Relaxed structures: ZrSnS3Se

One point defect at a time was put into ZrSnS3Se: Zr interstitial; Sn interstitial. The perfect cell has 24 atoms. Its lattice was held, and the atoms relaxed.

ZrSnS3Se (Pmn21), relaxed in r2SCAN+D3(BJ):
{"group": "Pmn2_1", "cell": {"a": 3.699, "b": 6.501, "c": 12.014}, "sites": [["S", "2a", 0, 0.0761, 0.3728], ["S", "2a", 0, 0.7298, 0.1077], ["S", "2a", 0, 0.754, 0.6101], ["Se", "2a", 0, 0.408, 0.8551], ["Sn", "2a", 0, 0.418, 0.4811], ["Zr", "2a", 0, 0.0719, 0.0001]]}

ZrSnS3Se (Pmn21), relaxed in rVV10:
{"group": "Pmn2_1", "cell": {"a": 3.761, "b": 6.652, "c": 11.773}, "sites": [["S", "2a", 0, 0.0674, 0.371], ["S", "2a", 0, 0.7276, 0.1095], ["S", "2a", 0, 0.7565, 0.6159], ["Se", "2a", 0, 0.3966, 0.8494], ["Sn", "2a", 0, 0.4107, 0.4725], ["Zr", "2a", 0, 0.0723, 0.0086]]}

A neutral Zr interstitial in ZrSnS3Se (Pmn21), 24-atom cell, spin-polarized, relaxed in r2SCAN+D3(BJ):
25
Lattice="7.3976 0 0 3.6988 -6.5013 0 -3.6988 0 -12.014" pbc="T T T"
S 1.849 -4.809 -10.638
S 5.548 -4.889 -10.516
S 0.099 -1.469 -10.516
S 3.599 -1.469 -10.516
Zr 1.849 -0.395 -9.114
Se 5.548 -2.647 -7.62
Se 1.849 -2.659 -7.542
S 3.757 -6.093 -7.357
S 7.34 -6.093 -7.357
Sn 3.758 -3.82 -6.011
Sn 7.339 -3.82 -6.011
Zr 5.548 -0.619 -5.84
Zr 1.849 -0.591 -5.628
S 1.849 -4.928 -4.647
S 5.548 -4.907 -4.482
S -0.043 -1.707 -4.462
S 3.741 -1.707 -4.462
Se 3.687 -3.864 -1.72
Se 7.409 -3.864 -1.72
S 1.849 -0.452 -1.455
S 5.548 -0.426 -1.466
Sn 1.849 -2.686 -0.177
Sn 5.548 -2.711 -0.205
Zr 3.732 -5.924 -0.051
Zr 7.365 -5.924 -0.051

A neutral Zr interstitial in ZrSnS3Se (Pmn21), 24-atom cell, spin-polarized, relaxed in rVV10:
25
Lattice="7.5219 0 0 3.761 -6.6519 0 -3.761 0 -11.7728" pbc="T T T"
S 1.88 -4.923 -10.409
S 5.641 -5 -10.281
S 0.081 -1.469 -10.29
S 3.68 -1.469 -10.29
Zr 1.88 -0.396 -8.921
Se 5.641 -2.652 -7.522
Se 1.88 -2.715 -7.413
S 3.82 -6.27 -7.196
S 7.463 -6.27 -7.196
Sn 3.831 -3.915 -5.896
Sn 7.452 -3.915 -5.896
Zr 5.641 -0.635 -5.653
Zr 1.88 -0.62 -5.431
S 1.88 -5.06 -4.497
S 5.641 -5.052 -4.323
S -0.049 -1.741 -4.295
S 3.81 -1.741 -4.295
Se 3.734 -3.992 -1.778
Se 7.549 -3.992 -1.778
S 1.88 -0.437 -1.489
S 5.641 -0.392 -1.491
Sn 5.641 -2.775 -0.278
Sn 1.88 -2.746 -0.212
Zr 3.808 -6.058 -0.066
Zr 7.474 -6.058 -0.066

A neutral Sn interstitial in ZrSnS3Se (Pmn21), 24-atom cell, relaxed in r2SCAN+D3(BJ) (doubtful: the cells may differ in a second way, such as a distortion that only some of them made, so their differences needn't come from the stated change):
25
Lattice="7.3976 0 0 3.6988 -6.5013 0 -3.6988 0 -12.014" pbc="T T T"
Sn 1.791 -3.844 -11.958
Sn 5.459 -3.844 -11.958
Zr -0.074 -0.578 -11.734
Zr 3.625 -0.596 -11.695
S -0.074 -2.778 -10.506
S 3.625 -2.771 -10.476
S 1.765 -5.958 -10.43
S 5.484 -5.958 -10.43
Se 1.739 -1.484 -7.798
Se 5.51 -1.484 -7.798
S 3.625 -4.983 -7.59
S 7.324 -4.877 -7.466
Sn 3.625 -2.735 -6.474
Sn -0.074 -2.623 -6.214
Zr 1.795 -5.911 -6.042
Zr 5.455 -5.911 -6.042
S 1.78 -3.738 -4.727
S 5.469 -3.738 -4.727
S 3.625 -0.521 -4.705
S -0.074 -0.517 -4.641
Sn 3.625 -2.613 -3.019
Se 3.625 -5.082 -1.524
Se 7.324 -5.001 -1.52
S 1.767 -1.582 -1.274
S 5.482 -1.582 -1.274

A neutral Sn interstitial in ZrSnS3Se (Pmn21), 24-atom cell, relaxed in rVV10 (doubtful: the cells may differ in a second way, such as a distortion that only some of them made, so their differences needn't come from the stated change):
25
Lattice="7.5219 0 0 3.761 -6.6519 0 -3.761 0 -11.7728" pbc="T T T"
Sn 1.825 -3.915 -11.742
Sn 5.546 -3.915 -11.742
Zr -0.075 -0.576 -11.491
Zr 3.686 -0.597 -11.414
S -0.075 -2.811 -10.263
S 1.806 -6.09 -10.184
S 5.565 -6.09 -10.184
S 3.686 -2.815 -10.216
Se 1.757 -1.487 -7.695
Se 5.615 -1.487 -7.695
S 3.686 -5.17 -7.47
S 7.447 -5.041 -7.338
Sn 3.686 -2.846 -6.449
Sn -0.075 -2.715 -6.109
Zr 1.828 -6.055 -5.868
Zr 5.544 -6.055 -5.868
S 1.789 -3.861 -4.586
S 5.583 -3.862 -4.586
S -0.075 -0.524 -4.486
S 3.686 -0.492 -4.548
Sn 3.686 -2.669 -2.971
Se 7.447 -5.133 -1.566
Se 3.686 -5.243 -1.544
S 1.774 -1.562 -1.275
S 5.598 -1.562 -1.275
